Orthorhombic Fe2VO5 from first principles

The starting structure is that of Fe2TiO5 (Cmcm), with Ti replaced by V.

Method
VASP relaxed the atoms and the lattice in PBE+U, with PBE PAW potentials (O, V_pv, Fe_pv), a 520 eV cutoff, Gaussian smearing of 0.05 eV, U = 3.25 eV on V d, U = 5.3 eV on Fe d and 7×7×2 k-points along the computed cell's own vectors. r2SCAN was run once at that geometry, with no U, from the same starting spins. The spins are collinear and spin–orbit coupling is left out, so no moment has an orbital part. An atom's moment is the part within a sphere round it, so the atoms' moments needn't add up to the cell's. In a test, such moments on V to Ni lay typically 0.2 to 0.4 μB from measured ordered moments. In a test, a search of spin orders like the one below ended with antiparallel spins for three in four known antiferromagnets, and with parallel ones for seven in eight ferromagnets.

Computing times, on virtual CPUs of a shared Intel Xeon server
Method | k-points | Work | Runs | Total CPU time
PBE+U (VASP) | 7×7×2 | 1 cell of 16 atoms, relaxed | 10 | 3.9 h
r2SCAN (VASP) | 7×7×2 | 1 cell of 16 atoms, fixed geometry | 1 | 58 min
A total includes any relaxation, mostly from another method's geometry, and further runs for band edges, spin states, other properties or references, whose cells and meshes can differ.

The PBE+U formation energy is against the pure elements, each relaxed by the same method but with no U on V or Fe. It includes the fitted corrections of Wang et al. (2021) that the Materials Project uses: −0.687 eV for each O, −1.700 eV for each V and −2.256 eV for each Fe. In a test on known compounds, such values lay typically 0.05 eV per atom from measured enthalpies, and over 0.18 in one case of ten. It doesn't show whether the crystal is stable against other compounds.

Results
Net spin moment of the 16-atom cell: PBE+U gives 0.00 μB, r2SCAN gives 0.00 μB
Formation energy: PBE+U gives −1.955 eV/atom
Volume: PBE+U gives 11.68 Å³ per atom

In PBE+U the state given has antiparallel spins that cancel, and a gap at the computed k-points. Its spins started with sizes of 3 μB on V and 5 μB on Fe. The crystal was first relaxed from a start with parallel spins, and two other patterns of signs were then tried at that geometry. The lower lay 124 meV per atom of Fe or V below the first state, so it was relaxed in its turn and is the one given. The first had parallel spins, with a net moment of 22.00 μB for this cell. An order that wasn't tried may lie lower. The relaxation kept the symmetry of the atoms and their starting spins. Any distortions of under 0.02 Å were then averaged out.

Structure
The crystal is orthorhombic (Cmcm). Its 16-atom cell in JSON:
{"lattice_angstrom": [[1.9089, -4.9833, 0.0], [1.9089, 4.9833, 0.0], [0.0, 0.0, 9.8216]], "species": ["O", "O", "O", "O", "O", "O", "O", "O", "O", "O", "V", "V", "Fe", "Fe", "Fe", "Fe"], "fractional": [[0.6954, 0.3046, 0.5811], [0.3046, 0.6954, 0.4189], [0.3046, 0.6954, 0.0811], [0.6954, 0.3046, 0.9189], [0.9529, 0.0471, 0.6198], [0.0471, 0.9529, 0.3802], [0.2505, 0.7495, 0.75], [0.7495, 0.2505, 0.25], [0.0471, 0.9529, 0.1198], [0.9529, 0.0471, 0.8802], [0.8153, 0.1847, 0.75], [0.1847, 0.8153, 0.25], [0.8602, 0.1398, 0.4363], [0.1398, 0.8602, 0.5637], [0.1398, 0.8602, 0.9363], [0.8602, 0.1398, 0.0637]]}

Spin moments in μB, in the same order of atoms:
PBE+U: −0.10 0.10 0.10 −0.10 −0.01 0.01 −0.14 0.14 0.01 −0.01 0.94 −0.94 4.29 −4.29 −4.29 4.29
r2SCAN: −0.13 0.13 0.13 −0.13 −0.03 0.03 −0.17 0.17 0.03 −0.03 0.88 −0.88 4.09 −4.09 −4.09 4.09